Monoclinic HfRu2NiSi4 from first principles

HfRu2NiSi4 was modelled from HfPt2NiSi4 (Pm; itself made from PtSi by substitution) by replacing Pt by Ru.

Structure relaxed by r2SCAN in the program VASP. Relaxed separately: PBEsol (VASP) and the machine-learned potential PET-OMat-S.

Computing times, on virtual CPUs of a shared Intel Xeon server
Method | k-points | One run
r2SCAN (VASP) | 7×11×7 | not given
r2SCAN (GPAW) | 7×11×7 | 5.9 min on 8 CPUs
PBEsol (VASP) | 7×11×7 | not given
LAK (VASP) | 7×11×7 | not given
PET-OMat-S | n/a | under 1 s on 1 CPU
One run is the wall time to compute the 8-atom cell from scratch, at fixed geometry with those k-points, plus any analysis of its bands, orbitals and charges, which differs between methods.

The cell's proportions changed by 32% as it relaxed. The properties listed below are for a state with no moment on Ni. The density of states is a broadened average over interpolated bands, and can be 20% or more from the value at the Fermi level itself.

The crystal is monoclinic (Pm). Its primitive cell in extended XYZ format, in Å:
8
Lattice="6.1855 0 0.0859 0 3.0734 0 0.1028 0 6.0349" pbc="T T T"
Si 4.168 0 0.483
Si 2.178 1.537 5.971
Si 1.51 0 2.296
Si 4.761 1.537 3.497
Ni 3.227 1.537 1.89
Hf 0.206 0 4.752
Ru 3.025 0 4.279
Ru 6.077 1.537 1.314

Property | Method and value
Formation energy (eV/atom) | r2SCAN gives −0.456, PBEsol gives −0.522, PET-OMat-S gives −0.443
Volume per atom (Å³) | r2SCAN gives 14.34, PBEsol gives 14.11, PET-OMat-S gives 14.55
Bulk modulus (GPa) | PET-OMat-S gives 160
Density of states at E_F (states/eV per atom) | r2SCAN gives 0.30, PBEsol gives 0.33

It has no band gap in r2SCAN.

At 0 K, PET-OMat-S finds no imaginary vibration in a supercell of 16 atoms.